Pb4SnSeTe2S2 (Imm2)

This crystal was derived from Pb4SnSeTe4 (Imm2; itself made from PbTe by substitution) by replacing 50% of the Te by S in an ordered pattern.

Method
PBE: plane-wave DFT (GPAW), gave the structure
PET-MAD-S 1.6: machine-learned potential, relaxed for itself

Computing times, on virtual CPUs of a shared server
Method | k-points | One run
PBE (GPAW) | 5×5×5 | 6.9 min on 8 CPUs
MS2 (VASP) | 5×5×5 | not given
B3LYP (VASP) | 3×3×3 | not given
PET-MAD-S 1.6 | n/a | under 1 s on 1 CPU
One run is the wall time to compute the 10-atom cell from scratch, at fixed geometry with those k-points, plus any analysis of its bands, orbitals and charges, which differs between methods.

A machine-learned potential finds that this structure, once disturbed, distorts and gains at least 7 meV per atom. Spin-orbit coupling is left out of the properties listed below, though the crystal holds Pb and Te. The formation energy's elemental references include the S8 molecule.

Properties
Property | PBE | PET-MAD-S 1.6
Band gap (eV) | 0.06 | n/a
Formation energy (eV/atom) | −0.424 | −0.531
Volume per atom (Å³) | 30.74 | 30.31

The PBE gap is so narrow that the bands may be crossed or inverted.

Stability
At 0 K, PET-MAD-S 1.6 finds it unstable, with imaginary vibration at the zone centre (down to 81i cm⁻¹).

Structure
The crystal is orthorhombic (Imm2). Its primitive cell in extended XYZ format, in Å:
10
Lattice="0 0 -4.394 0 6.2655 0 11.1641 -3.1327 2.197" pbc="T T T"
Se 0.042 0 0
Sn 2.516 0 -2.197
Te 2.055 3.133 -2.197
Te 6.7 3.133 -2.197
S 4.307 0 0
S 8.754 0 0
Pb 10.959 0 -2.197
Pb 4.462 3.133 0
Pb 6.82 0 -2.197
Pb 9.206 3.133 0

Sn has 2 S at 2.83, 2 Se at 3.31 and 2 Te at 3.17 Å.